Relaxed structures: Ba3Au4Al4

One point defect at a time was put into Ba3Au4Al4: Al vacancy; Al interstitial; Au interstitial. The perfect cell has 33 atoms. Its lattice was held, and the atoms relaxed.

Ba3Au4Al4 (I-42m), relaxed in r2SCAN:
{"group": "I-42m", "cell": {"a": 8.208, "c": 8.208}, "sites": [["Al", "8i", 0.1302, 0.1302, 0.1303], ["Au", "8i", 0.1877, 0.1877, 0.8126], ["Ba", "2b", 0, 0, 0.5], ["Ba", "4c", 0, 0.5, 0]]}

A neutral Al vacancy in Ba3Au4Al4 (I-42m), 33-atom cell, relaxed in r2SCAN:
32
Lattice="8.2079 0 0 0 0 -8.2079 -4.104 12.3119 4.104" pbc="T T T"
Al 1.231 1.018 -7.262
Au 6.843 1.506 -6.843
Au 2.301 2.657 -5.52
Au 5.426 5.879 -5.426
Al 2.812 5.212 -4.969
Ba 4.554 0.407 -4.554
Ba -0.445 3.838 -4.368
Ba -0.067 8.067 -4.051
Ba 3.971 8.226 -3.971
Al 3.12 11.286 -3.12
Al 2.943 3.174 -2.943
Al 4.969 5.212 -2.812
Au -2.424 10.736 -2.675
Au 2.388 5.725 -2.388
Au 5.52 2.657 -2.301
Au 1.598 1.506 -1.598
Au 1.601 9.789 -1.601
Au -1.621 6.672 -1.426
Al 7.262 1.018 -1.231
Al -1.05 9.376 -1.01
Al 0.946 7.302 -0.946
Ba 0.24 4.114 -0.24
Ba -3.687 12.101 -0.098
Ba 4.051 8.067 0.067
Ba 4.368 3.838 0.445
Al -1.114 7.089 1.114
Al 1.01 9.376 1.05
Au -1.539 9.741 1.539
Au 1.426 6.672 1.621
Au 2.675 10.736 2.424
Al -3.028 11.176 3.028
Ba 0.098 12.101 3.687

A neutral Al vacancy in Ba3Au4Al4 (I-42m), 33-atom cell, relaxed in PBEsol:
32
Lattice="8.1325 0 0 0 0 -8.1325 -4.0663 12.1988 4.0663" pbc="T T T"
Al 1.216 1.025 -7.17
Au 6.764 1.503 -6.764
Au 2.295 2.633 -5.466
Au 5.383 5.81 -5.383
Al 2.801 5.167 -4.947
Ba 4.48 0.388 -4.48
Ba -0.425 3.81 -4.327
Ba -0.045 8.007 -4.025
Ba 3.943 8.152 -3.943
Al 3.063 11.167 -3.063
Al 2.924 3.127 -2.924
Al 4.947 5.167 -2.801
Au -2.436 10.646 -2.643
Au 2.381 5.656 -2.381
Au 5.466 2.633 -2.295
Au 1.583 1.473 -1.583
Au 1.566 9.7 -1.566
Au -1.587 6.626 -1.435
Al 7.17 1.025 -1.216
Al 0.959 7.216 -0.959
Al -1.05 9.292 -1.022
Ba 0.24 4.075 -0.24
Ba -3.698 12.002 -0.087
Ba 4.025 8.007 0.045
Ba 4.327 3.81 0.425
Al -1.111 7.003 1.111
Al 1.022 9.292 1.05
Au -1.519 9.635 1.519
Au 1.435 6.626 1.587
Au 2.643 10.646 2.436
Al -2.989 11.066 2.989
Ba 0.087 12.002 3.698

A neutral Al interstitial in Ba3Au4Al4 (I-42m), 33-atom cell, relaxed in r2SCAN:
34
Lattice="8.2079 0 0 0 0 -8.2079 -4.104 12.3119 4.104" pbc="T T T"
Ba 4.13 0.274 -7.795
Al 1.093 0.85 -6.737
Au 6.893 1.576 -6.382
Au 5.566 5.761 -5.883
Au 2.66 2.646 -5.762
Al 3.117 5.136 -5.66
Al 5.241 3.116 -5.136
Ba 3.766 8.248 -4.408
Al 0.626 2.016 -4.287
Ba 0.019 5.1 -4.302
Ba -0.36 8.626 -4.2
Ba 4.016 0.09 -3.822
Al 5.077 5.244 -3.307
Al 2.888 3.272 -3.208
Au 6.58 2.398 -2.927
Al 3.064 11.236 -2.947
Au 2.633 5.703 -2.486
Au -2.601 10.6 -2.504
Au 1.612 1.37 -1.897
Au -1.508 6.533 -1.71
Au 1.439 9.798 -1.583
Al 0.943 7.224 -1.259
Al -1.086 9.256 -1.008
Al 7.292 0.92 -0.869
Ba 4.829 3.745 -0.307
Ba 4.095 7.792 -0.349
Ba 0.599 3.966 -0.15
Ba 3.806 11.359 0.235
Al -1.025 7.068 0.878
Al 1.004 9.243 0.973
Au 1.512 6.784 1.444
Au -1.798 9.666 1.446
Au 2.093 10.837 2.799
Al -2.858 11.324 3.228

A neutral Al interstitial in Ba3Au4Al4 (I-42m), 33-atom cell, relaxed in PBEsol:
34
Lattice="8.1325 0 0 0 0 -8.1325 -4.0663 12.1988 4.0663" pbc="T T T"
Al 1.101 0.916 -6.869
Au 6.754 1.488 -6.502
Au 5.597 5.656 -5.705
Au 2.491 2.64 -5.597
Al 3.119 5.116 -5.3
Al 5.279 3.084 -5.183
Al 0.18 2.019 -4.313
Ba 4.025 0.043 -4.15
Ba 0.102 5.083 -4.083
Ba 3.988 8.133 -4.105
Ba -0.114 8.576 -4.131
Al 3.023 3.081 -3.064
Al 5.182 5.112 -3.085
Al 2.946 11.158 -3.034
Au 5.95 2.563 -2.758
Au -2.47 10.605 -2.615
Au 2.71 5.574 -2.437
Au 1.421 1.406 -1.95
Au -1.462 6.568 -1.589
Au 1.515 9.626 -1.567
Al 1.056 7.091 -1.175
Al 7.112 0.994 -1.097
Al -1.104 9.14 -1.058
Ba 4.037 0.289 -0.08
Ba 4.409 3.836 -0.101
Ba 0.304 3.973 -0.052
Ba 4.093 7.684 -0.069
Ba 3.957 11.156 0.032
Al -0.976 7.044 1.005
Al 1.07 9.189 0.98
Au -1.596 9.621 1.444
Au 1.545 6.674 1.525
Au 2.381 10.656 2.634
Al -2.958 11.156 3.033

A neutral Au interstitial in Ba3Au4Al4 (I-42m), 33-atom cell, relaxed in r2SCAN:
34
Lattice="8.2079 0 0 0 0 -8.2079 -4.104 12.3119 4.104" pbc="T T T"
Ba 4.134 0.058 -7.711
Al 1.075 0.938 -6.902
Au 6.816 1.524 -6.537
Au 5.498 5.644 -5.927
Au 2.665 2.496 -5.617
Al 3.049 5.055 -5.297
Al 5.215 3.036 -5.199
Ba -0.129 4.967 -4.367
Ba 4.006 8.122 -4.262
Au 0.283 2.041 -4.162
Ba -0.068 8.553 -4.139
Ba 4.084 0.068 -3.64
Al 2.488 3.081 -3.071
Al 5.045 5.066 -3.081
Al 3.108 11.173 -2.991
Au 6.049 2.608 -2.722
Au 2.541 5.591 -2.558
Au -2.555 10.596 -2.499
Au -1.484 6.608 -1.72
Au 1.564 9.748 -1.511
Au 1.533 1.331 -1.441
Al 1.032 7.148 -1.196
Al 7.119 0.934 -0.97
Al -1.011 9.268 -0.988
Ba 4.149 7.745 -0.256
Ba 0.091 4.018 -0.169
Ba 4.165 3.704 -0.144
Ba 3.985 11.444 0.175
Al -0.998 7.109 0.962
Al 1.134 9.174 1.006
Au 1.565 6.632 1.476
Au -1.67 9.617 1.52
Au 2.313 10.735 2.748
Al -2.919 11.159 3.214
